Relaxed structures: Ti5Se4

The amount of La in Ti5Se4 was varied, by putting it in place of one Ti atom (7-fold site) in cells of 27, 18 and 9 atoms. In each cell the atoms and the lattice relaxed.

La substituting for Ti (7-fold site) in Ti5Se4 (I4/m), 6.67% La, relaxed in r2SCAN:
27
Lattice="5.2105 4.8389 5.362 5.105 -4.7365 -5.362 -5.105 4.7365 -5.362" pbc="T T T"
Ti 0.03 0.05 -10.624
Se 2.338 0.495 -7.149
Se -0.627 2.627 -7.149
Se 4.481 -2.077 -5.39
Ti 2.027 -1.28 -5.431
Ti 1.081 1.858 -5.301
Se 2.53 4.28 -5.241
Ti 0.03 0.05 -3.675
Ti 6.186 -2.879 -3.636
Se 2.674 0.665 -3.581
Ti 3.292 6.113 -3.582
Se -0.624 2.66 -3.546
Ti 4.03 2.945 -3.494
Ti -3.078 3.457 -3.505
Ti 2.058 -1.212 -1.787
Ti 8.364 1.366 -1.787
Ti 1.188 1.882 -1.787
Se 5.839 2.157 -1.787
Se 2.502 4.206 -1.787
Ti 5.089 4.777 -1.787
La -1.117 7.421 -1.787
Ti 4.03 2.945 -0.081
Se 2.674 0.665 0.007
Ti 3.292 6.113 0.007
Se 0.907 7.039 0.129
Se 6.012 2.302 1.658
Se 2.53 4.28 1.666

La substituting for Ti (7-fold site) in Ti5Se4 (I4/m), 6.67% La, relaxed in PBEsol:
27
Lattice="4.98 4.8657 5.271 4.9172 -4.8036 -5.271 -4.9172 4.8036 -5.271" pbc="T T T"
Ti 0.013 0.037 -10.455
Se 2.439 0.422 -7.028
Se -0.524 2.633 -7.028
Se 4.345 -2.16 -5.292
Ti 1.938 -1.284 -5.308
Ti 1.164 1.845 -5.205
Se 2.28 4.395 -5.109
Ti 6.081 -2.958 -3.58
Ti 0.013 0.037 -3.601
Se 2.656 0.586 -3.514
Se -0.572 2.644 -3.493
Ti 3.742 2.967 -3.455
Ti -2.979 3.519 -3.477
Ti 3.128 6.141 -3.484
Ti 1.987 -1.229 -1.757
Ti 7.996 1.333 -1.757
Ti 1.231 1.869 -1.757
Se 5.546 2.197 -1.757
Se 2.318 4.28 -1.757
Ti 4.912 4.819 -1.757
La -1.237 7.672 -1.757
Ti 3.742 2.967 -0.059
Se 2.656 0.586 0
Ti 3.128 6.141 -0.03
Se 0.771 7.102 0.105
Se 2.28 4.395 1.595
Se 5.688 2.298 1.652

La substituting for Ti (7-fold site) in Ti5Se4 (I4/m), 6.67% La, relaxed in HSE06:
27
Lattice="5.1722 4.8305 5.3287 5.0594 -4.7197 -5.3287 -5.0594 4.7197 -5.3287" pbc="T T T"
Ti 0.041 0.071 -10.526
Se 2.352 0.448 -7.105
Se -0.591 2.622 -7.105
Se 4.47 -2.063 -5.361
Ti 2.025 -1.315 -5.391
Ti 1.087 1.812 -5.256
Se 2.512 4.304 -5.178
Ti 0.041 0.071 -3.684
Ti 6.147 -2.908 -3.625
Ti 3.251 6.16 -3.556
Se 2.666 0.646 -3.534
Se -0.589 2.656 -3.521
Ti 3.983 2.943 -3.451
Ti -3.035 3.405 -3.49
Ti 2.032 -1.278 -1.776
Ti 8.29 1.391 -1.776
Ti 1.213 1.9 -1.776
Se 5.789 2.149 -1.776
Se 2.475 4.228 -1.776
Ti 5.05 4.75 -1.776
La -1.155 7.438 -1.776
Ti 3.983 2.943 -0.101
Se 2.666 0.646 -0.018
Ti 3.251 6.16 0.004
Se 0.856 7.016 0.133
Se 5.916 2.296 1.643
Se 2.512 4.304 1.626

La substituting for Ti (7-fold site) in Ti5Se4 (I4/m), 6.67% La, relaxed in HISS:
27
Lattice="5.2653 4.7613 5.3525 5.1379 -4.6382 -5.3525 -5.1379 4.6382 -5.3525" pbc="T T T"
Se 2.297 0.477 -7.137
Se -0.619 2.583 -7.137
Se 4.519 -1.992 -5.399
Ti 2.076 -1.304 -5.42
Ti 5.189 -4.539 -5.248
Ti 1.064 1.774 -5.231
Se 2.616 4.213 -5.222
Ti 6.202 -2.864 -3.69
Ti 0.051 0.099 -3.673
Ti 3.311 6.096 -3.593
Se 2.682 0.659 -3.535
Se -0.619 2.646 -3.522
Ti 4.125 2.926 -3.479
Ti -3.062 3.335 -3.5
Ti 2.076 -1.304 -1.784
Ti 8.39 1.4 -1.784
Ti 1.146 1.852 -1.784
Se 5.905 2.112 -1.784
Se 2.553 4.15 -1.784
Ti 5.111 4.643 -1.784
La -1.11 7.236 -1.784
Ti 4.125 2.926 -0.09
Se 2.682 0.659 -0.033
Ti 3.311 6.096 0.024
Se 0.906 6.901 0.136
Se 6.043 2.263 1.648
Se 2.616 4.213 1.654

La substituting for Ti (7-fold site) in Ti5Se4 (I4/m), 10% La, relaxed in r2SCAN:
18
Lattice="0.2227 0.2424 7.145 -5.3336 4.5449 -1.7933 -5.5097 -4.8226 1.4497" pbc="T T T"
Se -8.147 0.561 -0.438
Ti -10.794 -0.245 -0.237
Ti -6.331 2.772 0.029
Se -2.623 -0.539 0.119
Se -6.173 -2.146 1.429
Ti -8.631 -1.374 1.387
Se -4.414 2.132 1.736
Ti -1.962 1.309 1.794
Se -8.376 0.411 3.105
Ti -4.311 -2.746 3.165
Ti -0.005 0.096 3.447
Se -2.601 -0.58 3.566
La -6.444 2.28 3.801
Se -6.132 -2.052 4.941
Ti -8.612 -1.28 5.004
Ti -1.743 1.405 5.393
Se -4.175 2.25 5.512
Ti -4.445 -2.937 6.744

La substituting for Ti (7-fold site) in Ti5Se4 (I4/m), 10% La, relaxed in PBEsol:
18
Lattice="-0.0248 -0.0328 7.0501 -5.1385 4.5688 -1.7666 -5.4118 -4.8215 1.804" pbc="T T T"
Se -7.869 0.492 0.028
Ti -6.299 2.669 -0.003
Ti -10.51 -0.221 0.096
Se -4.309 2.039 1.61
Ti -8.475 -1.386 1.73
Ti -1.904 1.217 1.726
Se -6.033 -2.149 1.811
Se -2.747 -0.606 3.447
Ti -0.142 -0.044 3.445
Ti -4.287 -2.871 3.527
La -6.39 2.223 3.48
Se -8.275 0.258 3.604
Se -6.089 -2.225 5.345
Ti -1.897 1.165 5.326
Ti -8.568 -1.493 5.415
Se -4.358 1.965 5.421
Ti -4.333 -2.947 7.147
Se -2.678 -0.639 7.106

La substituting for Ti (7-fold site) in Ti5Se4 (I4/m), 10% La, relaxed in HSE06:
18
Lattice="0.2802 0.317 7.0701 -5.3026 4.4926 -1.7691 -5.4997 -4.8287 1.3397" pbc="T T T"
Se -8.136 0.522 -0.528
Ti -10.742 -0.301 -0.293
Ti -6.273 2.747 0.042
Se -2.584 -0.511 0.147
Se -6.12 -2.151 1.3
Ti -8.58 -1.459 1.294
Se -4.407 2.102 1.74
Ti -1.946 1.368 1.769
Se -8.28 0.373 2.93
Ti -4.257 -2.677 3.073
Ti 0.029 0.127 3.386
Se -2.55 -0.548 3.539
La -6.418 2.249 3.829
Se -6.093 -2.015 4.774
Ti -8.572 -1.304 4.825
Ti -1.674 1.487 5.35
Se -4.102 2.27 5.464
Ti -4.414 -2.928 6.519

La substituting for Ti (7-fold site) in Ti5Se4 (I4/m), 20% La, relaxed in r2SCAN:
9
Lattice="0 0 3.659 4.4605 -5.5106 1.8295 4.8241 5.881 1.8295" pbc="T T T"
Se 4.232 -2.744 1.829
Ti 1.994 -1.409 1.829
Ti 4.812 5.851 1.829
Ti 5.642 -4.007 3.659
Se 2.684 0.375 3.659
Se 6.617 0.376 3.659
La 7.466 -1.845 5.488
Ti 7.564 1.956 5.488
Se 5.413 3.3 5.488

La substituting for Ti (7-fold site) in Ti5Se4 (I4/m), 20% La, relaxed in PBEsol:
9
Lattice="0 0 3.5854 4.4405 -5.4523 1.7927 4.7456 5.7728 1.7927" pbc="T T T"
Se 4.217 -2.702 1.793
Ti 1.974 -1.414 1.793
Ti 4.727 5.734 1.793
Ti 5.625 -3.955 3.585
Se 6.522 0.341 3.585
Se 2.671 0.351 3.585
La 7.403 -1.84 5.378
Ti 7.48 1.904 5.378
Se 5.31 3.184 5.378

La substituting for Ti (7-fold site) in Ti5Se4 (I4/m), 20% La, relaxed in HSE06:
9
Lattice="0 0 3.6368 4.454 -5.4409 1.8184 4.8625 5.8434 1.8184" pbc="T T T"
Se 4.24 -2.691 1.818
Ti 1.976 -1.427 1.818
Ti 4.856 5.817 1.818
Ti 5.636 -3.949 3.637
Se 2.679 0.366 3.637
Se 6.66 0.418 3.637
La 3.044 3.647 3.637
Ti 7.605 2.002 5.455
Se 5.433 3.271 5.455

La substituting for Ti (7-fold site) in Ti5Se4 (I4/m), 20% La, relaxed in HISS:
9
Lattice="0 0 3.6869 4.4677 -5.3441 1.8434 4.924 5.778 1.8434" pbc="T T T"
Se 4.289 -2.611 1.843
Ti 1.896 -1.489 1.843
Ti 5.666 -3.852 3.687
Ti 0.041 -0.013 3.687
Se 2.673 0.354 3.687
Se 6.836 0.481 3.687
La 7.522 -1.749 5.53
Ti 7.688 2.087 5.53
Se 5.425 3.184 5.53
